Relaxed structures: Cu3PSe4

One point defect at a time was put into Cu3PSe4: P vacancy; Se vacancy (site 3 of 3). The perfect cell has 32 atoms. Its lattice was held, and the atoms relaxed.

A neutral P vacancy in Cu3PSe4 (Pmn21), 32-atom cell, relaxed in r2SCAN (VASP):
31
Lattice="0 6.6684 6.3746 0 -6.6684 6.3746 7.6763 0 6.3746" pbc="T T T"
Se 0 2.494 2.433
P 0 -2.213 3.213
Cu 1.771 1.179 3.186
Se 0 4.551 5.299
Se 0 -2.164 5.493
Se 3.853 -2.345 5.577
Se 1.954 1.13 5.611
Cu 5.844 -1.254 6.429
P 3.844 2.185 6.368
Cu 0 2.492 6.4
Cu 0 -4.412 6.493
Cu 1.96 -1.135 6.497
Se 3.801 -4.514 8.674
Se 3.875 2.155 8.674
Se 1.872 -1.134 8.816
Se 5.806 -1.112 8.813
Se 0 2.31 8.803
Se 1.871 5.556 8.813
Cu 3.797 -2.247 9.521
Cu 3.88 4.421 9.521
Cu 1.95 1.073 9.577
Cu 5.905 1.179 9.56
Se 5.699 -5.599 11.996
Se 3.823 -2.345 11.951
Se 1.977 1.07 11.996
Se 5.722 1.13 11.986
P 3.832 2.185 12.743
Cu 1.833 -1.254 12.804
Cu 5.716 -1.135 12.872
Se 5.804 -1.134 15.191
Cu 5.726 1.073 15.951

A neutral P vacancy in Cu3PSe4 (Pmn21), 32-atom cell, relaxed in PBEsol (VASP):
31
Lattice="0 6.6231 6.3342 0 -6.6231 6.3342 7.6327 0 6.3342" pbc="T T T"
P 0 -2.213 3.2
Cu 1.737 1.181 3.17
Se 0 4.531 5.161
Se 3.843 -2.287 5.539
Se 0 -2.154 5.493
Se 1.908 1.128 5.573
P 3.827 2.174 6.329
Cu 0 -4.393 6.447
Cu 5.847 -1.267 6.392
Cu 1.953 -1.116 6.447
Cu 0 2.518 6.354
Se 3.771 -4.494 8.655
Se 3.861 2.129 8.655
Se 0 2.252 8.73
Se 0 -4.072 8.754
Se 1.837 -1.157 8.765
Se 5.761 -1.093 8.754
Se 1.872 5.53 8.754
Cu 3.783 -2.242 9.469
Cu 1.934 1.057 9.523
Cu 5.896 1.181 9.504
Cu 3.849 4.381 9.469
Se 5.701 -5.59 11.917
Se 3.79 -2.287 11.873
Se 1.931 1.033 11.917
Se 5.725 1.128 11.908
Cu 1.786 -1.267 12.726
P 3.806 2.174 12.663
Cu 5.679 -1.116 12.781
Se 5.796 -1.157 15.099
Cu 5.699 1.057 15.857

A neutral Se vacancy (site 3 of 3) in Cu3PSe4 (Pmn21), 32-atom cell, relaxed in r2SCAN (VASP):
31
Lattice="0 6.6684 6.3746 0 -6.6684 6.3746 7.6763 0 6.3746" pbc="T T T"
Se 0.112 2.354 2.381
Cu 2.013 1.158 3.239
Se 0.007 -2.16 5.388
Se 0.034 4.501 5.467
Se 3.715 -2.397 5.62
Se 2.012 1.095 5.618
Cu 5.633 -1.172 5.857
Cu 0.089 -4.331 6.358
P 3.866 2.172 6.385
Cu 0.045 2.303 6.415
Cu 1.842 -1.126 6.451
Se 3.819 2.046 8.65
Se 3.984 -4.576 8.655
Se 1.821 -1.053 8.817
Se 0.04 2.457 8.791
Se 1.917 5.541 8.866
P 7.534 -2.009 9.457
P 0.004 -2.186 9.55
Cu 3.845 4.265 9.588
Cu 3.277 -2.655 9.725
Cu 1.834 1.213 9.681
Cu 5.799 1.699 9.768
Se 5.777 -5.548 12.035
Se 3.836 -2.371 11.976
Se 2.02 1.056 12.03
Se 5.755 1.079 12.004
Cu 5.79 -1.204 12.779
P 3.874 2.146 12.76
Cu 1.956 -1.192 12.879
Se 5.804 -1.143 15.176
Cu 5.941 1.117 16.023

A neutral Se vacancy (site 3 of 3) in Cu3PSe4 (Pmn21), 32-atom cell, relaxed in PBEsol (VASP):
31
Lattice="0 6.6231 6.3342 0 -6.6231 6.3342 7.6327 0 6.3342" pbc="T T T"
Se 0.117 2.31 2.351
Cu 2.022 1.19 3.217
Se -0.001 -2.149 5.366
Se 0.027 4.47 5.459
Se 3.659 -2.363 5.568
Se 1.984 1.082 5.575
Cu 5.584 -1.177 5.773
Cu 0.092 -4.308 6.31
P 3.846 2.168 6.347
Cu 1.815 -1.111 6.417
Cu 0.053 2.281 6.369
Se 4 -4.557 8.617
Se 3.783 2.031 8.621
Se 0.049 2.439 8.726
Se 1.831 -1.037 8.76
Se 1.939 5.527 8.823
P 7.5 -1.975 9.39
P 0.007 -2.177 9.487
Cu 3.843 4.237 9.524
Cu 1.812 1.195 9.63
Cu 3.198 -2.688 9.674
Cu 5.766 1.72 9.709
Se 3.796 -2.326 11.891
Se 5.754 1.066 11.922
Se 5.767 -5.519 11.962
Se 1.992 1.029 11.958
Cu 5.742 -1.196 12.689
P 3.859 2.13 12.675
Cu 1.933 -1.189 12.813
Se 5.754 -1.125 15.066
Cu 5.941 1.095 15.934
